Relaxed structures: ZnS

Biaxial strain was applied to ZnS in the (0001) plane. Positive strain is tensile. The atoms and the rest of the lattice relaxed, so that the only stress is the imposed one.

ZnS (P63mc), +1.6% biaxial strain in the (0001) plane, relaxed in PBEsol (GPAW):
{"group": "P6_3mc", "cell": {"a": 3.847, "c": 42.858}, "sites": [["S", "2a", 0, 0, 0.1968], ["S", "2a", 0, 0, 0.411], ["S", "2b", "1/3", "2/3", 0.054], ["S", "2b", "1/3", "2/3", 0.2682], ["S", "2b", "1/3", "2/3", 0.4824], ["S", "2b", "1/3", "2/3", 0.6254], ["S", "2b", "1/3", "2/3", 0.8396], ["Zn", "2a", 0, 0, 0.1426], ["Zn", "2a", 0, 0, 0.3568], ["Zn", "2b", "1/3", "2/3", 0.214], ["Zn", "2b", "1/3", "2/3", 0.4281], ["Zn", "2b", "1/3", "2/3", 0.5712], ["Zn", "2b", "1/3", "2/3", 0.7854], ["Zn", "2b", "1/3", "2/3", 0.9997]]}
